Relaxed structures: TiS2

In TiS2, a fraction x of the Ti atoms was replaced by Zr. Every composition used one cell of 12 atoms with 4 of these sites, and the atoms and the lattice relaxed.

TiS2 (P21/c), relaxed in LDA (VASP):
{"group": "P2_1/c", "cell": {"a": 5.739, "b": 5.864, "c": 6.044, "beta": 98.96}, "sites": [["S", "4e", 0.0798, 0.7328, 0.509], ["S", "4e", 0.4252, 0.1516, 0.666], ["Ti", "4e", 0.207, 0.0656, 0.2924]]}

TiS2 (P21/c), relaxed in SCAN+rVV10 (VASP):
{"group": "P2_1/c", "cell": {"a": 5.873, "b": 5.986, "c": 6.121, "beta": 99.18}, "sites": [["S", "4e", 0.072, 0.7342, 0.5096], ["S", "4e", 0.4255, 0.1537, 0.6625], ["Ti", "4e", 0.2115, 0.0647, 0.2922]]}

ZrTi3S8 (P1), relaxed in PBEsol (our DFT code):
12
Lattice="5.853 0.0031 0.045 0.0029 6.0306 -0.0051 -1.0033 -0.0057 6.0626" pbc="T T T"
S 0.42 4.574 0
S 2.348 2.186 1.017
Ti 4.446 3.388 1.267
Zr 0.886 0.373 1.785
S 3.117 5.124 2.05
S 4.849 1.66 3.064
S -0.073 4.364 3.108
S 1.83 0.901 4.129
Ti 3.916 5.623 4.315
Ti 0.457 2.6 4.813
S 2.526 3.94 5.076
S 4.395 1.436 5.99

ZrTiS4 (P-1), relaxed in r2SCAN (our DFT code):
{"group": "P-1", "cell": {"a": 6.019, "b": 6.229, "c": 6.265, "alpha": 89.95, "beta": 80.31, "gamma": 89.96}, "sites": [["S", "2i", 0.0685, 0.7524, 0.9875], ["S", "2i", 0.0762, 0.7218, 0.4919], ["S", "2i", 0.4145, 0.1488, 0.3215], ["S", "2i", 0.4305, 0.3582, 0.8347], ["Ti", "2i", 0.2169, 0.4362, 0.2036], ["Zr", "2i", 0.207, 0.0608, 0.7072]]}

ZrTiS4 (P-1), relaxed in PBEsol (our DFT code):
{"group": "P-1", "cell": {"a": 5.905, "b": 6.152, "c": 6.189, "alpha": 90.06, "beta": 99.31, "gamma": 90.09}, "sites": [["S", "2i", 0.0761, 0.7525, 0.0107], ["S", "2i", 0.083, 0.7183, 0.5055], ["S", "2i", 0.4133, 0.1443, 0.6829], ["S", "2i", 0.43, 0.362, 0.1692], ["Ti", "2i", 0.2131, 0.4352, 0.7962], ["Zr", "2i", 0.2038, 0.0622, 0.2932]]}

ZrTiS4 (P-1), relaxed in LDA (VASP):
{"group": "P-1", "cell": {"a": 5.853, "b": 6.11, "c": 6.139, "alpha": 90.08, "beta": 99.16, "gamma": 90.09}, "sites": [["S", "2i", 0.0787, 0.7527, 0.0099], ["S", "2i", 0.0858, 0.7168, 0.5046], ["S", "2i", 0.4125, 0.1425, 0.6858], ["S", "2i", 0.4298, 0.3639, 0.1716], ["Ti", "2i", 0.2118, 0.4349, 0.7965], ["Zr", "2i", 0.2031, 0.0627, 0.2937]]}

ZrTiS4 (P-1), relaxed in SCAN+rVV10 (VASP):
{"group": "P-1", "cell": {"a": 5.962, "b": 6.181, "c": 6.248, "alpha": 89.77, "beta": 89.91, "gamma": 80.65}, "sites": [["S", "2i", 0.0699, 0.9919, 0.7556], ["S", "2i", 0.077, 0.4961, 0.7176], ["S", "2i", 0.4089, 0.3079, 0.1368], ["S", "2i", 0.4268, 0.8232, 0.3685], ["Ti", "2i", 0.217, 0.1996, 0.4408], ["Zr", "2i", 0.2095, 0.703, 0.0591]]}

Zr3TiS8 (P1), relaxed in r2SCAN (our DFT code):
12
Lattice="6.0953 -0.0047 0.018 -0.0047 6.3187 0.0004 -1.0746 0.0016 6.2422" pbc="T T T"
S 0.386 4.803 0.094
S 2.459 2.258 1.108
Ti 4.523 3.582 1.276
Zr 0.978 0.398 1.836
S 3.2 5.347 2.028
S 5.103 1.722 3.035
S -0.117 4.607 3.123
S 1.829 0.864 4.233
Zr 4.089 5.955 4.411
Zr 0.422 2.784 4.972
S 2.652 4.062 5.228
S 4.573 1.511 6.218

Zr3TiS8 (P1), relaxed in PBEsol (our DFT code):
12
Lattice="5.9728 -0.0058 0.0415 -0.0058 6.2484 -0.0012 -1.0286 0.0003 6.1639" pbc="T T T"
S 0.419 4.765 0.085
S 2.403 2.266 1.135
Ti 4.464 3.541 1.273
Zr 0.954 0.405 1.824
S 3.158 5.317 1.983
S 4.963 1.723 3.03
S -0.058 4.53 3.06
S 1.788 0.817 4.226
Zr 4.047 5.881 4.363
Zr 0.409 2.744 4.92
S 2.634 3.986 5.143
S 4.45 1.481 6.185

ZrS2 (P21/c), relaxed in LDA (VASP):
{"group": "P2_1/c", "cell": {"a": 5.99, "b": 6.311, "c": 6.253, "beta": 99.1}, "sites": [["S", "4e", 0.0823, 0.7297, 0.5054], ["S", "4e", 0.419, 0.1336, 0.6861], ["Zr", "4e", 0.208, 0.0617, 0.2987]]}

ZrS2 (P21/c), relaxed in SCAN+rVV10 (VASP):
{"group": "P2_1/c", "cell": {"a": 6.117, "b": 6.417, "c": 6.307, "beta": 99.37}, "sites": [["S", "4e", 0.0732, 0.731, 0.5055], ["S", "4e", 0.416, 0.1292, 0.6894], ["Zr", "4e", 0.2136, 0.0583, 0.2994]]}
